Orthorhombic PbGeO3 from first principles

This crystal was modelled from BaCO3 (Pmmn) by replacing Ba by Pb, then replacing C by Ge.

How was it computed?
Structure relaxed by r2SCAN+rVV10 in the program VASP. Also run on that structure: the hybrid HSE06 (VASP). Relaxed separately: rev-vdW-DF2 (VASP).

Computing times, on virtual CPUs of a shared Intel Xeon server
Method | k-points | One run
r2SCAN+rVV10 (VASP) | 5×5×6 | 3.3 min on 2 CPUs
rev-vdW-DF2 (VASP) | 5×5×6 | 2.5 min on 1 CPU
SCAN (VASP) | 5×5×6 | 4 min on 1 CPU
LMBJ (VASP) | 5×5×6 | 5 min on 1 CPU
r2SCANh (VASP) | 3×3×3 | 2.5 min on 12 CPUs
HSE06 (VASP) | 3×3×4 | 7.6 min on 16 CPUs
HSE06+BSE (VASP) | 5×5×6 | 15 min on 16 CPUs
One run is the wall time to compute the 10-atom cell from scratch, at fixed geometry with those k-points, plus any analysis of its bands, orbitals and charges, which differs between methods. Semilocal runs correct the energies, forces and stresses of HSE06 (VASP) for a coarse k-mesh, and a single run's time leaves them out. The time of a method with +BSE in its name includes its semilocal bands and screening, but not the run whose gap it borrows.

The cell's proportions changed by 26% as it relaxed. A machine-learned potential finds that this structure, once disturbed, distorts and gains at least 258 meV per atom. Spin-orbit coupling is left out of the properties listed below, though the crystal holds Pb. Optical values are for the mean permittivity over polarisations, from direct transitions, broadened by 0.1 eV or more, and lack excitons, local fields and phonons. They have a k-mesh of their own (10×10×14), which can leave them a few per cent off. For HSE06 they come from the transitions of r2SCAN+rVV10, all moved by the difference between the direct gaps, which can jump by a few tenths of an eV where that gap changes its k-point or its bands. The onset of absorption is not the band gap. In tests on known crystals, it was typically 23% too low in PBEsol and 8% too low in r2SCAN, but 9% too high with the hybrid HSE06. The HSE06 k-mesh is coarse, which can put its gap about 0.05 eV off.

What does the calculation predict?
Band gap (eV): r2SCAN+rVV10 gives 2.86, HSE06 gives 3.72, rev-vdW-DF2 gives 2.27
Formation energy (eV/atom): r2SCAN+rVV10 gives −1.411, rev-vdW-DF2 gives −1.360
Volume per atom (Å³): r2SCAN+rVV10 gives 14.05, rev-vdW-DF2 gives 14.42
Onset of strong absorption (10 per μm), in eV: r2SCAN+rVV10 gives 3.81, HSE06 gives 4.58, rev-vdW-DF2 gives 3.28

In r2SCAN+rVV10 the gap is indirect; the valence edge is mainly O p. Excitons were added by the Bethe-Salpeter equation (HSE06+BSE, in VASP), on r2SCAN bands moved rigidly to the gap of HSE06. The equation's k-mesh and limited bands can put its refractive index 5% off, or 10% near the absorption edge. HSE06's gap is often 1 to 3 eV too narrow in a wide-gap crystal, and about 1 eV in a thin film, which puts the excitons too low by as much, and an index up to 15% too high. In HSE06+BSE, the mean refractive index at 589 nm is 2.43.

What is known of its stability?
At 0 K, rev-vdW-DF2 finds it unstable, with imaginary vibration at the zone centre (down to 169i cm⁻¹).

Where are the atoms?
The crystal is orthorhombic (Pmmn). Its primitive cell in POSCAR format:
PbGeO3
1.0
4.713 0 0
0 5.6053 0
0 0 5.3166
Ge O Pb
2 6 2
Direct
0 0.5 0.4782
0.5 0 0.5218
0 0.5 0.1533
0.5 0 0.8467
0 0.2406 0.6474
0.5 0.2594 0.3526
0 0.7594 0.6474
0.5 0.7406 0.3526
0 0 0.0055
0.5 0.5 0.9945